Relaxed structures: PtSe2

One point defect at a time was put into PtSe2: Se vacancy; Pt vacancy. The perfect cell has 27 atoms. Its lattice was held, and the atoms relaxed.

A neutral Se vacancy in PtSe2 (P-3m1), 27-atom cell, relaxed in PBE+D3(BJ) (VASP):
{"group": "R3m", "cell": {"a": 11.315, "c": 14.453}, "sites": [["Pt", "9b", 0.2215, 0.1107, 0.1143], ["Pt", "9b", 0.2216, 0.4432, 0.111], ["Pt", "9b", 0.2217, 0.1108, 0.7755], ["Se", "3a", 0, 0, 0.3556], ["Se", "3a", 0, 0, 0.6859], ["Se", "9b", 0.1058, 0.2116, 0.8674], ["Se", "9b", 0.1089, 0.2178, 0.198], ["Se", "9b", 0.1105, 0.5553, 0.1982], ["Se", "18c", 0.0048, 0.337, 0.6905]]}

A neutral Pt vacancy in PtSe2 (P-3m1), 27-atom cell, relaxed in PBE+D3(BJ) (VASP):
{"group": "C2/m", "cell": {"a": 11.641, "b": 11.315, "c": 8.117, "beta": 92.27}, "sites": [["Pt", "4h", 0, 0.1657, 0.5], ["Pt", "4i", 0.1683, 0, 0.8359], ["Pt", "8j", 0.1728, 0.3314, 0.829], ["Se", "4i", 0.0325, 0.5, 0.7745], ["Se", "4i", 0.144, 0, 0.5246], ["Se", "4i", 0.1858, 0, 0.1466], ["Se", "8j", 0.0249, 0.1673, 0.8118], ["Se", "8j", 0.1632, 0.317, 0.5218], ["Se", "8j", 0.1841, 0.3373, 0.136]]}
